Relaxed structures: PdAlSn

In PdAlSn, every Al atom was replaced by Mg, Ga or In. Each began in the structure of PdAlSn, and the atoms and the lattice relaxed within its symmetry.

PdAlSn (F-43m), relaxed in rev-vdW-DF2 (VASP):
{"group": "F-43m", "cell": {"a": 6.192}, "sites": [["Al", "4c", 0.25, 0.25, 0.25], ["Pd", "4a", 0, 0, 0], ["Sn", "4d", 0.25, 0.25, 0.75]]}

PdAlSn (F-43m), relaxed in MS-B86bl (VASP):
{"group": "F-43m", "cell": {"a": 6.164}, "sites": [["Al", "4c", 0.25, 0.25, 0.25], ["Pd", "4a", 0, 0, 0], ["Sn", "4d", 0.25, 0.25, 0.75]]}

PdAlSn (F-43m), relaxed in r2SCAN+D3(BJ)-ATM (our DFT code):
{"group": "F-43m", "cell": {"a": 6.139}, "sites": [["Al", "4c", 0.25, 0.25, 0.25], ["Pd", "4a", 0, 0, 0], ["Sn", "4d", 0.25, 0.25, 0.75]]}

PdAlSn (F-43m), relaxed in HSE03 (our DFT code):
{"group": "F-43m", "cell": {"a": 6.163}, "sites": [["Al", "4c", 0.25, 0.25, 0.25], ["Pd", "4a", 0, 0, 0], ["Sn", "4d", 0.25, 0.25, 0.75]]}

PdAlSn (F-43m), relaxed in LDA (SIESTA):
{"group": "F-43m", "cell": {"a": 6.126}, "sites": [["Al", "4c", 0.25, 0.25, 0.25], ["Pd", "4a", 0, 0, 0], ["Sn", "4d", 0.25, 0.25, 0.75]]}

PdMgSn (F-43m), relaxed in PBEsol (our DFT code):
{"group": "F-43m", "cell": {"a": 6.275}, "sites": [["Mg", "4c", 0.25, 0.25, 0.25], ["Pd", "4a", 0, 0, 0], ["Sn", "4d", 0.25, 0.25, 0.75]]}

PdMgSn (F-43m), relaxed in MS-B86bl (VASP):
{"group": "F-43m", "cell": {"a": 6.315}, "sites": [["Mg", "4c", 0.25, 0.25, 0.25], ["Pd", "4a", 0, 0, 0], ["Sn", "4d", 0.25, 0.25, 0.75]]}

PdMgSn (F-43m), relaxed in r2SCAN+D3(BJ)-ATM (our DFT code):
{"group": "F-43m", "cell": {"a": 6.276}, "sites": [["Mg", "4c", 0.25, 0.25, 0.25], ["Pd", "4a", 0, 0, 0], ["Sn", "4d", 0.25, 0.25, 0.75]]}

PdMgSn (F-43m), relaxed in HSE03 (our DFT code):
{"group": "F-43m", "cell": {"a": 6.309}, "sites": [["Mg", "4c", 0.25, 0.25, 0.25], ["Pd", "4a", 0, 0, 0], ["Sn", "4d", 0.25, 0.25, 0.75]]}

PdMgSn (F-43m), relaxed in HSE06 (our DFT code):
{"group": "F-43m", "cell": {"a": 6.303}, "sites": [["Mg", "4c", 0.25, 0.25, 0.25], ["Pd", "4a", 0, 0, 0], ["Sn", "4d", 0.25, 0.25, 0.75]]}

PdMgSn (F-43m), relaxed in LDA (SIESTA):
{"group": "F-43m", "cell": {"a": 6.243}, "sites": [["Mg", "4c", 0.25, 0.25, 0.25], ["Pd", "4a", 0, 0, 0], ["Sn", "4d", 0.25, 0.25, 0.75]]}

PdGaSn (F-43m), relaxed in PBEsol (our DFT code):
{"group": "F-43m", "cell": {"a": 6.181}, "sites": [["Ga", "4c", 0.25, 0.25, 0.25], ["Pd", "4a", 0, 0, 0], ["Sn", "4d", 0.25, 0.25, 0.75]]}

PdGaSn (F-43m), relaxed in MS-B86bl (VASP):
{"group": "F-43m", "cell": {"a": 6.21}, "sites": [["Ga", "4c", 0.25, 0.25, 0.25], ["Pd", "4a", 0, 0, 0], ["Sn", "4d", 0.25, 0.25, 0.75]]}

PdGaSn (F-43m), relaxed in r2SCAN+D3(BJ)-ATM (our DFT code):
{"group": "F-43m", "cell": {"a": 6.184}, "sites": [["Ga", "4c", 0.25, 0.25, 0.25], ["Pd", "4a", 0, 0, 0], ["Sn", "4d", 0.25, 0.25, 0.75]]}

PdGaSn (F-43m), relaxed in HSE03 (our DFT code):
{"group": "F-43m", "cell": {"a": 6.223}, "sites": [["Ga", "4c", 0.25, 0.25, 0.25], ["Pd", "4a", 0, 0, 0], ["Sn", "4d", 0.25, 0.25, 0.75]]}

PdGaSn (F-43m), relaxed in HSE06 (our DFT code):
{"group": "F-43m", "cell": {"a": 6.214}, "sites": [["Ga", "4c", 0.25, 0.25, 0.25], ["Pd", "4a", 0, 0, 0], ["Sn", "4d", 0.25, 0.25, 0.75]]}

PdGaSn (F-43m), relaxed in LDA (SIESTA):
{"group": "F-43m", "cell": {"a": 6.158}, "sites": [["Ga", "4c", 0.25, 0.25, 0.25], ["Pd", "4a", 0, 0, 0], ["Sn", "4d", 0.25, 0.25, 0.75]]}

PdInSn (F-43m), relaxed in PBEsol (our DFT code):
{"group": "F-43m", "cell": {"a": 6.39}, "sites": [["In", "4c", 0.25, 0.25, 0.25], ["Pd", "4a", 0, 0, 0], ["Sn", "4d", 0.25, 0.25, 0.75]]}

PdInSn (F-43m), relaxed in rev-vdW-DF2 (VASP):
{"group": "F-43m", "cell": {"a": 6.456}, "sites": [["In", "4c", 0.25, 0.25, 0.25], ["Pd", "4a", 0, 0, 0], ["Sn", "4d", 0.25, 0.25, 0.75]]}

PdInSn (F-43m), relaxed in MS-B86bl (VASP):
{"group": "F-43m", "cell": {"a": 6.418}, "sites": [["In", "4c", 0.25, 0.25, 0.25], ["Pd", "4a", 0, 0, 0], ["Sn", "4d", 0.25, 0.25, 0.75]]}

PdInSn (F-43m), relaxed in r2SCAN+D3(BJ)-ATM (our DFT code):
{"group": "F-43m", "cell": {"a": 6.4}, "sites": [["In", "4c", 0.25, 0.25, 0.25], ["Pd", "4a", 0, 0, 0], ["Sn", "4d", 0.25, 0.25, 0.75]]}

PdInSn (F-43m), relaxed in HSE03 (our DFT code):
{"group": "F-43m", "cell": {"a": 6.437}, "sites": [["In", "4c", 0.25, 0.25, 0.25], ["Pd", "4a", 0, 0, 0], ["Sn", "4d", 0.25, 0.25, 0.75]]}

PdInSn (F-43m), relaxed in HSE06 (our DFT code):
{"group": "F-43m", "cell": {"a": 6.428}, "sites": [["In", "4c", 0.25, 0.25, 0.25], ["Pd", "4a", 0, 0, 0], ["Sn", "4d", 0.25, 0.25, 0.75]]}

PdInSn (F-43m), relaxed in LDA (SIESTA):
{"group": "F-43m", "cell": {"a": 6.361}, "sites": [["In", "4c", 0.25, 0.25, 0.25], ["Pd", "4a", 0, 0, 0], ["Sn", "4d", 0.25, 0.25, 0.75]]}

PdGaSn (F-43m), held on the lattice of PdAlSn, relaxed in r2SCAN (our DFT code):
{"group": "F-43m", "cell": {"a": 6.161}, "sites": [["Ga", "4c", 0.25, 0.25, 0.25], ["Pd", "4a", 0, 0, 0], ["Sn", "4d", 0.25, 0.25, 0.75]]}

PdGaSn (F-43m), held on the lattice of PdAlSn, relaxed in PBEsol (our DFT code):
{"group": "F-43m", "cell": {"a": 6.142}, "sites": [["Ga", "4c", 0.25, 0.25, 0.25], ["Pd", "4a", 0, 0, 0], ["Sn", "4d", 0.25, 0.25, 0.75]]}

PdGaSn (F-43m), held on the lattice of PdAlSn, relaxed in MS-B86bl (VASP):
{"group": "F-43m", "cell": {"a": 6.164}, "sites": [["Ga", "4c", 0.25, 0.25, 0.25], ["Pd", "4a", 0, 0, 0], ["Sn", "4d", 0.25, 0.25, 0.75]]}

PdGaSn (F-43m), held on the lattice of PdAlSn, relaxed in r2SCAN+D3(BJ)-ATM (our DFT code):
{"group": "F-43m", "cell": {"a": 6.139}, "sites": [["Ga", "4c", 0.25, 0.25, 0.25], ["Pd", "4a", 0, 0, 0], ["Sn", "4d", 0.25, 0.25, 0.75]]}

PdGaSn (F-43m), held on the lattice of PdAlSn, relaxed in HSE03 (our DFT code):
{"group": "F-43m", "cell": {"a": 6.164}, "sites": [["Ga", "4c", 0.25, 0.25, 0.25], ["Pd", "4a", 0, 0, 0], ["Sn", "4d", 0.25, 0.25, 0.75]]}

PdGaSn (F-43m), held on the lattice of PdAlSn, relaxed in HSE06 (our DFT code):
{"group": "F-43m", "cell": {"a": 6.155}, "sites": [["Ga", "4c", 0.25, 0.25, 0.25], ["Pd", "4a", 0, 0, 0], ["Sn", "4d", 0.25, 0.25, 0.75]]}

PdGaSn (F-43m), held on the lattice of PdAlSn, relaxed in LDA (SIESTA):
{"group": "F-43m", "cell": {"a": 6.126}, "sites": [["Ga", "4c", 0.25, 0.25, 0.25], ["Pd", "4a", 0, 0, 0], ["Sn", "4d", 0.25, 0.25, 0.75]]}
